Crystal record: Ta3TiGe2Si6 (C2)

This crystal was derived from Ti2GeSi3 (C2; itself made from TiSi2 by substitution) by replacing 75% of the Ti by Ta in an ordered pattern.

Method
PBE: plane-wave DFT, gave the structure
PET-OMat-S: machine-learned potential, relaxed for itself
r2SCAN: meta-GGA DFT, relaxed for itself

Computing times, on virtual CPUs of a shared Intel Xeon (Granite Rapids) server
Method | k-points | One run
PBE | 7×6×6 | 3.2 min on 1 CPU
r2SCAN | 7×6×6 | 4.1 min on 1 CPU
PET-OMat-S | n/a | under 1 s on 1 CPU
One run is the wall time to compute the 12-atom cell from scratch, at fixed geometry with those k-points, plus any analysis of its bands, orbitals and charges, which differs between methods.

The density of states is a broadened average over interpolated bands, and can be 20% or more from the value at the Fermi level itself. A review of the runs doubts the density of states, as the average over energy may be far from the value at the Fermi level itself, and can even change the other way.

Properties
Method | Formation energy (eV/atom) | Volume per atom (Å³) | Bulk modulus (GPa) | Density of states within 0.4 eV of E_F (states/eV per atom)
PBE | −0.400 | 15.01 | n/a | 0.34
PET-OMat-S | −0.423 | 15.02 | 164 | n/a
r2SCAN | −0.379 | 14.76 | n/a | 0.30

It has no band gap in PBE, and the states at the Fermi level are mainly Ta d and Ti d.

Stability
At 0 K, PET-OMat-S finds no imaginary vibration in a supercell of 24 atoms. Its PBE energy of mixing from Ti2GeSi3 and Ta2GeSi3 in the C2 structure is −6 meV/atom.

Structure
Monoclinic, C2 (No. 5), with a = 8.741 Å, b = 8.490 Å, c = 4.853 Å, β = 90.0°
Si 4c (0.248, 0.095, 0.254), 4c (0.252, 0.408, 0.255), 2a (0, 0.153, 0), 2b (0, 0.655, 1/2)
Ta 4c (0.250, 0.747, 0.248), 2a (0, 0.501, 0)
Ti 2b (0, 0.002, 1/2)
Ge 2a (0, 0.848, 0), 2b (0, 0.342, 1/2)